W3VP4 (Pm)

W3VP4 was modelled from W3MoP4 (Pm; itself made from WP by substitution) by replacing Mo by V.

Method
Structure relaxed by r2SCAN in our DFT code. Relaxed separately: PBEsol (our DFT code) and the machine-learned potential PET-OMat-S.

Computing times, on virtual CPUs of a shared Intel Xeon (Granite Rapids) server
Method | k-points | One run
r2SCAN (our DFT code) | 6×11×6 | 2.8 min on 2 CPUs
r2SCAN (VASP) | 6×11×6 | not given
PBEsol (our DFT code) | 6×11×6 | 1.9 min on 1 CPU
PET-OMat-S | n/a | under 1 s on 1 CPU
One run is the wall time to compute the 8-atom cell from scratch, at fixed geometry with those k-points, plus any analysis of its bands, orbitals and charges, which differs between methods.

The formation energy's elemental references include orthorhombic P. The density of states is a broadened average over interpolated bands, and can be 20% or more from the value at the Fermi level itself.

Properties
Method | Formation energy (eV/atom) | Volume per atom (Å³) | Bulk modulus (GPa) | Density of states at E_F (states/eV per atom)
r2SCAN | −0.532 | 14.24 | n/a | 0.50
PBEsol | −0.601 | 13.93 | n/a | 0.52
PET-OMat-S | −0.489 | 14.38 | 199 | n/a

It has no band gap in r2SCAN, and the states at the Fermi level are mainly W d and V d.

Stability
At 0 K, PET-OMat-S finds no imaginary vibration in a supercell of 16 atoms.

Structure
Monoclinic, Pm (No. 6), with a = 5.635 Å, b = 3.263 Å, c = 6.197 Å, β = 90.0°
P 1b (0.319, 1/2, 0.564), 1a (0.679, 0, 0.427), 1b (0.812, 1/2, 0.938), 1a (0.191, 0, 0.070)
V 1b (0.489, 1/2, 0.187)
W 1b (0.989, 1/2, 0.313), 1a (0.511, 0, 0.814), 1a (0.010, 0, 0.687)